La3Zn2Ag (P-3m1)

La3Zn2Ag was modelled from LaZn (Pm-3m) by replacing 33.3% of the Zn by Ag in an ordered pattern.

r2SCAN: meta-GGA DFT (VASP), gave the structure
PBEsol: plane-wave DFT (VASP), relaxed for itself
PET-OMAD-S: machine-learned potential, relaxed for itself
LDA: all-electron DFT (FLEUR), at the r2SCAN geometry

Computing times, on virtual CPUs of a shared server
Method | k-points | One run
r2SCAN (VASP) | 9×9×6 | not given
PBEsol (VASP) | 9×9×6 | not given
LDA (FLEUR) | 9×9×6 | 5 min on 2 CPUs
PET-OMAD-S | n/a | under 1 s on 1 CPU
One run is the wall time to compute the 6-atom cell from scratch, at fixed geometry with those k-points, plus any analysis of its bands, orbitals and charges, which differs between methods.

The density of states is a broadened average over interpolated bands, and can be 20% or more from the value at the Fermi level itself.

{"space_group": "P-3m1 (No. 164)", "abc_angstrom": [5.342, 5.342, 6.553], "angles": [90, 90, 120], "sites": [["Ag", "1b", 0, 0, 0.5], ["Zn", "2d", 0.3333, 0.6667, 0.1614], ["La", "2d", 0.6667, 0.3333, 0.3292], ["La", "1a", 0, 0, 0]]}

Method | Formation energy (eV/atom) | Volume per atom (Å³) | Density of states within 0.4 eV of E_F (states/eV per atom)
r2SCAN | −0.309 | 26.99 | 0.95
PBEsol | −0.252 | 25.66 | 1.00
PET-OMAD-S | −0.342 | 25.56 | n/a
LDA | n/a | n/a | 1.04

It has no band gap in r2SCAN, and the states at the Fermi level are mainly La d. r2SCAN in the program GPAW has no result, as it didn't converge within the allowed steps.

At 0 K, PET-OMAD-S finds almost no stiffness against one strain. Its r2SCAN energy of mixing from LaZn and LaAg in the Pm-3m structure is +8 meV/atom.